Relaxed structures: PbVO3Cl

One point defect at a time was put into PbVO3Cl: O vacancy (2-fold site); Pb interstitial. The perfect cell has 48 atoms. Its lattice was held, and the atoms relaxed.

PbVO3Cl (Pnma), relaxed in r2SCAN:
{"group": "Pnma", "cell": {"a": 10.195, "b": 5.273, "c": 7.189}, "sites": [["Cl", "4c", 0.1053, 0.75, 0.9478], ["O", "4c", 0.1375, 0.25, 0.7286], ["O", "8d", 0.0863, 0.0078, 0.3867], ["Pb", "4c", 0.1672, 0.25, 0.1111], ["V", "4c", 0.0272, 0.25, 0.5691]]}

PbVO3Cl (Pnma), relaxed in PBEsol:
{"group": "Pnma", "cell": {"a": 10.088, "b": 5.246, "c": 7.111}, "sites": [["Cl", "4c", 0.1057, 0.75, 0.9463], ["O", "4c", 0.1376, 0.25, 0.7333], ["O", "8d", 0.0883, 0.0076, 0.387], ["Pb", "4c", 0.1691, 0.25, 0.1048], ["V", "4c", 0.0269, 0.25, 0.5694]]}

PbVO3Cl (Pnma), relaxed in HSE06:
{"group": "Pnma", "cell": {"a": 10.524, "b": 5.262, "c": 7.432}, "sites": [["Cl", "4c", 0.1045, 0.75, 0.9495], ["O", "4c", 0.1351, 0.25, 0.7139], ["O", "8d", 0.0794, 0.0095, 0.3854], ["Pb", "4c", 0.1523, 0.25, 0.1272], ["V", "4c", 0.0275, 0.25, 0.566]]}

A neutral O vacancy (2-fold site) in PbVO3Cl (Pnma), 48-atom cell, spin-polarized, relaxed in r2SCAN:
47
Lattice="0 5.273 7.1894 0 -5.273 7.1894 10.1954 0 0" pbc="T T T"
O 6.052 0.024 0.768
Pb 6.725 1.356 2.805
V 9.724 -1.635 3.104
Cl 3.983 1.306 3.148
O 10.177 0 3.611
Cl 6.173 -1.309 4.077
V 0.433 1.634 4.12
O 9.172 -2.66 4.365
Pb 3.43 -1.36 4.419
O 9.308 2.667 4.519
O 1.58 1.556 5.284
O 6.464 -3.991 5.541
O 6.459 1.353 5.51
O 4.084 2.649 6.428
O 4.095 -2.65 6.502
O 4.107 -0.027 6.457
Cl 1.019 -1.3 6.685
V 5.425 1.372 6.74
Pb 8.33 3.947 6.692
V 5.429 -4.015 6.769
Pb 8.139 -1.49 6.889
Cl 0.99 4.033 6.986
Cl 9.166 1.24 7.425
Pb 2.017 -3.784 7.525
V 4.728 -1.264 7.644
Cl 9.139 -3.973 7.73
Pb 1.826 1.326 7.722
V 4.731 3.899 7.675
O 6.062 -2.627 7.912
O 6.057 -0.024 7.946
O 6.073 2.618 7.985
O 3.694 -1.287 8.872
O 3.696 3.917 8.904
O 8.575 3.715 9.13
O 8.672 -1.301 9.222
O 0.849 2.605 9.892
O 0.986 -2.612 10.049
O 0.904 0.01 9.954
Pb 6.775 1.345 9.981
V 9.812 -1.212 10.384
Cl 4.038 1.321 10.406
Cl 6.12 -1.325 11.195
V 0.347 1.215 11.22
Pb 3.382 -1.347 11.622
O 9.254 -0.011 11.648
O 1.488 1.306 12.381
O 4.1 0.02 13.655

A neutral O vacancy (2-fold site) in PbVO3Cl (Pnma), 48-atom cell, spin-polarized, relaxed in PBEsol:
47
Lattice="0 5.2459 7.1111 0 -5.2459 7.1111 10.0882 0 0" pbc="T T T"
O 6.012 0.008 0.771
Pb 6.668 1.364 2.773
V 9.62 -1.634 3.076
Cl 3.93 1.295 3.1
O 10.071 -0.002 3.573
Cl 6.12 -1.296 4.045
V 0.431 1.632 4.07
O 9.063 -2.659 4.343
Pb 3.382 -1.365 4.372
O 9.195 2.663 4.477
O 1.586 1.569 5.228
O 6.403 -3.967 5.445
O 6.375 1.341 5.427
O 4.04 -2.633 6.427
O 4.038 -0.009 6.374
O 4.038 2.636 6.371
Cl 1.003 -1.292 6.591
Pb 8.242 3.933 6.61
V 5.37 -3.996 6.683
V 5.357 1.339 6.674
Pb 8.057 -1.488 6.786
Cl 0.979 4.015 6.93
Cl 9.071 1.229 7.326
Pb 1.993 -3.76 7.47
V 4.68 -1.251 7.573
Pb 1.808 1.31 7.647
V 4.693 3.906 7.582
Cl 9.047 -3.956 7.665
O 6.01 -2.614 7.829
O 6.026 -0.01 7.86
O 6.013 2.609 7.885
O 3.647 -1.279 8.811
O 3.675 3.904 8.829
O 8.464 3.676 9.029
O 8.571 -1.288 9.112
O 0.91 0.009 9.835
O 0.854 2.579 9.778
O 0.988 -2.589 9.914
Pb 6.718 1.347 9.913
V 9.712 -1.211 10.274
Cl 3.987 1.313 10.284
Cl 6.063 -1.314 11.083
V 0.338 1.209 11.094
Pb 3.332 -1.348 11.454
O 9.14 -0.012 11.533
O 1.479 1.285 12.255
O 4.025 0.009 13.508

A neutral Pb interstitial in PbVO3Cl (Pnma), 48-atom cell, spin-polarized, relaxed in r2SCAN:
49
Lattice="0 5.273 7.1894 0 -5.273 7.1894 10.1954 0 0" pbc="T T T"
O 6.215 0.001 0.559
O 3.87 -1.318 1.804
O 8.672 -1.318 2.142
Cl 4.225 1.288 2.892
Pb 7.271 1.004 3.034
O 1.11 0.007 3.201
V 9.843 -1.318 3.339
Pb 3.128 -1.318 4.052
Cl 6.206 -1.318 4.238
V 0.405 1.336 4.173
O 9.25 2.626 4.172
O 9.211 -2.729 4.442
O 9.211 0.092 4.442
O 6.341 1.671 5.233
O 1.293 1.556 5.537
Pb 2.203 3.955 5.54
O 4.071 -2.693 6.215
O 4.071 0.056 6.215
O 4.022 2.627 6.527
V 5.478 -4.076 6.592
Cl 1.131 -1.318 6.605
Pb 8.256 -1.318 6.634
V 5.478 1.44 6.592
Pb 8.223 3.955 6.952
V 4.701 -1.318 7.12
O 6.142 -2.585 7.377
O 6.142 -0.052 7.377
Cl 9.176 -3.956 7.734
Cl 9.176 1.32 7.734
O 6.215 2.635 7.749
V 4.782 3.955 7.661
Cl 1.004 3.955 7.78
Pb 1.908 -3.617 8.052
Pb 1.908 0.98 8.052
O 3.735 -1.318 8.503
O 9.323 -1.318 8.899
Cl 6.832 -1.318 10.136
Cl 4.225 1.348 10.081
O 1.169 -2.634 10.232
O 1.169 -0.002 10.232
Pb 7.271 1.632 10.223
V 9.998 -1.318 10.347
O 1.11 2.63 10.391
Pb 4.383 -1.318 10.675
O 9.25 0.01 11.361
V 0.405 1.301 11.362
O 6.341 0.965 12.423
O 1.293 1.08 12.726
O 4.022 0.009 13.717

A neutral Pb interstitial in PbVO3Cl (Pnma), 48-atom cell, spin-polarized, relaxed in PBEsol:
49
Lattice="0 5.2459 7.1111 0 -5.2459 7.1111 10.0882 0 0" pbc="T T T"
O 6.176 -0.015 0.554
O 8.635 -1.311 2.139
Cl 4.19 1.276 2.834
Pb 7.16 1 2.926
O 1.107 -0.015 3.156
V 9.75 -1.311 3.376
Pb 3.128 -1.311 4.038
V 0.394 1.312 4.146
Cl 6.139 -1.311 4.168
O 9.128 2.608 4.155
O 9.08 -2.682 4.431
O 9.08 0.059 4.431
O 6.273 1.651 5.14
O 1.282 1.551 5.512
Pb 2.115 3.934 5.456
O 4.031 -2.68 6.119
O 4.031 0.057 6.119
O 3.968 2.639 6.437
V 5.407 -4.049 6.495
Cl 1.117 -1.311 6.506
V 5.407 1.426 6.495
Pb 8.151 -1.311 6.572
Pb 8.197 3.934 6.83
V 4.668 -1.311 7.057
O 6.085 -2.571 7.331
O 6.085 -0.052 7.331
V 4.776 3.934 7.525
Cl 9.086 -3.943 7.661
Cl 9.086 1.32 7.661
O 6.176 2.638 7.665
Cl 1.004 3.934 7.723
Pb 1.886 -3.591 7.974
Pb 1.886 0.968 7.974
O 3.657 -1.311 8.411
O 9.208 -1.311 8.795
O 3.9 3.934 8.877
Cl 4.19 1.347 9.945
Pb 7.16 1.623 10.037
O 1.161 -2.623 10.136
Cl 6.764 -1.311 10.06
O 1.161 0 10.136
V 9.874 -1.311 10.257
O 1.107 2.638 10.267
Pb 4.317 -1.311 10.577
O 9.128 0.015 11.267
V 0.394 1.311 11.257
O 6.273 0.972 12.251
O 1.282 1.072 12.623
O 3.968 -0.016 13.548

A neutral Pb interstitial in PbVO3Cl (Pnma), 48-atom cell, spin-polarized, relaxed in HSE06:
49
Lattice="0 5.2621 7.4317 0 -5.2621 7.4317 10.5242 0 0" pbc="T T T"
O 6.4 0.015 0.501
O 9.062 -1.316 2.25
Cl 4.329 1.258 2.995
O 1.12 0.013 3.328
Pb 7.606 1.065 3.366
V 10.19 -1.316 3.463
Pb 3.291 -1.316 4.038
V 0.41 1.343 4.282
O 9.536 2.611 4.259
Cl 6.497 -1.316 4.387
O 9.557 -2.739 4.564
O 9.557 0.108 4.564
O 6.565 1.651 5.455
O 1.269 1.569 5.623
Pb 2.494 3.947 5.823
O 4.311 -2.674 6.342
O 4.311 0.043 6.342
V 5.692 -4.056 6.794
V 5.692 1.425 6.794
O 4.24 2.603 6.766
Cl 1.137 -1.316 6.988
Pb 8.473 -1.316 6.97
V 4.873 -1.316 7.247
Pb 8.434 3.947 7.375
O 6.332 -2.575 7.562
O 6.332 -0.056 7.562
O 6.4 2.616 7.932
V 4.966 3.947 7.929
Cl 9.483 -3.934 8.024
Cl 9.483 1.303 8.024
Cl 1.081 3.947 7.975
Pb 1.798 -3.617 8.455
Pb 1.798 0.986 8.455
O 3.913 -1.316 8.625
O 9.493 -1.316 9.303
O 4.038 3.947 9.253
Cl 4.329 1.373 10.427
O 1.101 -2.622 10.541
Cl 6.905 -1.316 10.544
O 1.101 -0.009 10.541
V 10.238 -1.316 10.698
Pb 4.375 -1.316 10.802
Pb 7.606 1.567 10.798
O 1.12 2.618 10.76
O 9.536 0.02 11.691
V 0.41 1.288 11.714
O 6.565 0.98 12.887
O 1.269 1.062 13.055
O 4.24 0.028 14.198
